Crystal record: Sr2WReO6 (Fm-3m)

Sr2WReO6 was modelled from Sr2CrReO6 (Fm-3m) by replacing Cr by W.

GPAW relaxed the cell in PBEsol, with GPAW's PBE PAW data sets, plane waves to 800 eV, Gaussian smearing of 0.1 eV. A copy was also relaxed with the machine-learned potential MACE-MPA-0.

Computing times, on virtual CPUs of a shared server
Method | k-points | One run
PBEsol (GPAW) | 7×7×7 | 2.4 min on 2 CPUs
SCAN (VASP) | 7×7×7 | not given
MACE-MPA-0 | n/a | under 1 s on 1 CPU
One run is the wall time to compute the 10-atom cell from scratch, at fixed geometry with those k-points, plus any analysis of its bands, orbitals and charges, which differs between methods.

A machine-learned potential finds that this structure, once disturbed, distorts and gains at least 26 meV per atom. The density of states is a broadened average over interpolated bands, and can be 20% or more from the value at the Fermi level itself.

The crystal is cubic (Fm-3m). Its primitive cell in fractional coordinates:
a, b, c = 5.588, 5.588, 5.588 Å; α, β, γ = 60°, 60°, 60°
O 0.7477 0.2523 0.2523
O 0.2523 0.7477 0.7477
O 0.2523 0.7477 0.2523
O 0.7477 0.2523 0.7477
O 0.2523 0.2523 0.7477
O 0.7477 0.7477 0.2523
W 0.5 0.5 0.5
Sr 0.25 0.25 0.25
Sr 0.75 0.75 0.75
Re 0 0 0

Method | Formation energy (eV/atom) | Volume per atom (Å³) | Bulk modulus (GPa) | Density of states at E_F (states/eV per atom)
PBEsol | −2.308 | 12.34 | n/a | 0.30
MACE-MPA-0 | n/a | 13.47 | 150 | n/a

It has no band gap in PBEsol, and the states at the Fermi level are mainly Re d and O p.

At 0 K, MACE-MPA-0 finds it unstable, with imaginary vibration at the zone centre (down to 161i cm⁻¹).